La6Sb3PSe2 (C2/m)

This crystal was derived from La6As3PSe2 (C2/m) by replacing As by Sb.

We optimised the atoms and lattice with plane-wave r2SCAN, keeping the symmetry. For comparison we relaxed it with the hybrid HSE06, PBEsol and the machine-learned potential MACE-MPA-0.

Computing times, on virtual CPUs of a shared AMD EPYC server
Method | k-points | One run
r2SCAN | 8×4×8 | 2.4 min on 2 CPUs
PBEsol | 8×4×8 | 93 s on 2 CPUs
HSE06 | 8×4×8 | 2.1 min on 16 CPUs
MACE-MPA-0 | n/a | under 1 s on 1 CPU
One run is the wall time to compute the 12-atom cell from scratch, at fixed geometry with those k-points, plus any analysis of its bands, orbitals and charges, which differs between methods.

The formation energy's elemental references include orthorhombic P. HSE06 tends to make a metal's bands too wide and its moments too large, so a GGA is often nearer to measurement. The density of states is a broadened average over interpolated bands, and can be 20% or more from the value at the Fermi level itself.

The crystal is monoclinic (C2/m). Its primitive cell in extended XYZ format, in Å:
12
Lattice="0 4.4759 0 -2.0353 0 8.7191 9.7457 -2.2379 0.0068" pbc="T T T"
P -1.018 0 4.36
Sb 0 0 0
Sb 5.095 0 5.818
Sb 2.615 2.238 2.908
Se 6.159 0 1.45
Se 1.551 2.238 7.276
La 3.105 0 0.694
La 4.605 2.238 8.032
La 1.923 0 5.094
La 5.787 2.238 3.632
La -1.481 2.238 6.402
La 9.191 0 2.324

Property | r2SCAN | HSE06 | PBEsol | MACE-MPA-0
Formation energy (eV/atom) | −1.836 | −1.811 | −1.573 | −1.589
Volume per atom (Å³) | 31.70 | 31.29 | 30.26 | 31.50
Bulk modulus (GPa) | 63 | n/a | 66 | 58
Density of states within 0.4 eV of E_F (states/eV per atom) | 0.35 | 0.29 | 0.37 | n/a
Shear modulus (GPa) | 36 | n/a | 36 | 33
Debye temperature from elasticity (K) | 256 | n/a | 253 | 245
Highest phonon at Γ (cm⁻¹) | n/a | n/a | 226 | 206

It has no band gap in r2SCAN. It has none in HSE06 either.

At 0 K, PBEsol finds no imaginary vibration at the zone centre.